Orthorhombic LaAgPt2Al2 from first principles

LaAgPt2Al2 was modelled from LaAg3Al2 (P6/mmm) by replacing 66.7% of the Ag by Pt in an ordered pattern.

How was it computed?
We optimised the atoms and lattice with plane-wave r2SCAN in our DFT code, keeping the symmetry. For comparison we relaxed it with the hybrid HSE06 (our DFT code) and PBEsol (our DFT code).

Computing times, on virtual CPUs of a shared AMD EPYC server
Method | k-points | One run
r2SCAN (our DFT code) | 6×6×4 | 78 s on 1 CPU
r2SCAN (VASP) | 6×6×4 | not given
PBEsol (our DFT code) | 6×6×4 | 53 s on 1 CPU
rSCAN (VASP) | 6×6×4 | not given
r2SCAN-L (VASP) | 6×6×4 | not given
HSE06 (our DFT code) | 6×6×4 | 84 s on 6 CPUs
One run is the wall time to compute the 12-atom cell from scratch, at fixed geometry with those k-points, plus any analysis of its bands, orbitals and charges, which differs between methods.

HSE06 tends to make a metal's bands too wide and its moments too large, so a GGA is often nearer to measurement. The density of states is a broadened average over interpolated bands, and can be 20% or more from the value at the Fermi level itself.

Where are the atoms?
{"space_group": "Cccm (No. 66)", "abc_angstrom": [5.796, 9.705, 8.03], "angles": [90, 90, 90], "sites": [["Al", "8h", 0, 0.3406, 0.25], ["Pt", "4d", 0, 0.5, 0], ["Ag", "4e", 0.25, 0.25, 0], ["Pt", "4f", 0.25, 0.75, 0], ["La", "4a", 0, 0, 0.25]]}

What does the calculation predict?
Property | r2SCAN | HSE06 | PBEsol
Formation energy (eV/atom) | −0.861 | −0.925 | −0.801
Volume per atom (Å³) | 18.82 | 18.84 | 18.42
Bulk modulus (GPa) | n/a | n/a | 134
Density of states within 0.4 eV of E_F (states/eV per atom) | 0.51 | 0.43 | 0.55
Shear modulus (GPa) | n/a | n/a | 59
Debye temperature from elasticity (K) | n/a | n/a | 301

It has no band gap in r2SCAN. It has none in HSE06 either. With 8×8×5 k-points in place of 6×6×4, r2SCAN gives a density of states within 0.4 eV of E_F of 0.46 states/eV per atom.

What is known of its stability?
At 0 K, r2SCAN finds a vibration that is very soft or unstable, though r2SCAN in the program VASP finds no imaginary vibration at the zone centre.